Crystal record: MgCdZnTeSe2 (C2)

MgCdZnTeSe2 was modelled from MgCdZnSe3 (Imm2; itself made from ZnSe by substitution) by replacing 33.3% of the Se by Te in an ordered pattern.

We optimised the atoms and lattice with plane-wave r2SCAN, keeping the symmetry. For comparison we relaxed it with the hybrid HSE06 and PBEsol.

Computing times, on virtual CPUs of a shared AMD EPYC server
Method | k-points | One run
r2SCAN | 4×4×4 | 2.8 min on 1 CPU
PBEsol | 4×4×4 | 88 s on 1 CPU
RS-DDH | 3×3×3 | 98 s on 2 CPUs
HSE06 | 3×3×3 | 1.8 min on 2 CPUs
One run is the wall time to compute the 12-atom cell from scratch, at fixed geometry with those k-points, plus any analysis of its bands, orbitals and charges, which differs between methods. One run of RS-DDH leaves out the run for its permittivity. Semilocal runs correct the energies, forces and stresses of HSE06 for a coarse k-mesh, and a single run's time leaves them out.

Spin-orbit coupling is left out of the properties listed below, though the crystal holds Te. The HSE06 k-mesh is coarse, which can put its gap about 0.05 eV off.

Monoclinic, C2 (No. 5), with a = 6.050 Å, b = 18.259 Å, c = 6.060 Å, β = 90.1°
Mg 4c (0.238, 0.5740, 0.232)
Zn 4c (0.259, 0.4224, 0.735)
Se 2a (0, 0.6612, 0), 2a (0, 0.9932, 0), 2b (0, 0.4963, 1/2), 2b (0, 0.8457, 1/2)
Te 2b (0, 0.1602, 1/2), 2a (0, 0.3452, 0)
Cd 4c (0.269, 0.2528, 0.251)

Mg has 3 Se at 2.57 to 2.59 and 1 Te at 2.76 Å; Zn has 3 Se at 2.47 to 2.53 and 1 Te at 2.65 Å; Cd has 2 Se at 2.66 and 2 Te at 2.79 Å.

At 0 K, r2SCAN finds no imaginary vibration at the zone centre. Its r2SCAN energy of mixing from MgCdZnSe3 and MgCdZnTe3 in the Imm2 structure is +8 meV/atom.

Property | Method and value
Band gap (eV) | r2SCAN gives 1.71, HSE06 gives 2.10, PBEsol gives 1.12
Formation energy (eV/atom) | r2SCAN gives −0.905, HSE06 gives −0.910, PBEsol gives −0.704
Volume per atom (Å³) | r2SCAN gives 27.89, HSE06 gives 28.10, PBEsol gives 27.38
Mean static permittivity | r2SCAN gives 9.2
Bulk modulus (GPa) | HSE06 gives 49, PBEsol gives 49
Harmonic-mean electron mass (m_e) | r2SCAN gives 0.141, HSE06 gives 0.142, PBEsol gives 0.105

In r2SCAN the gap is direct in this ordered cell; the valence edge is mainly Se p and Te p.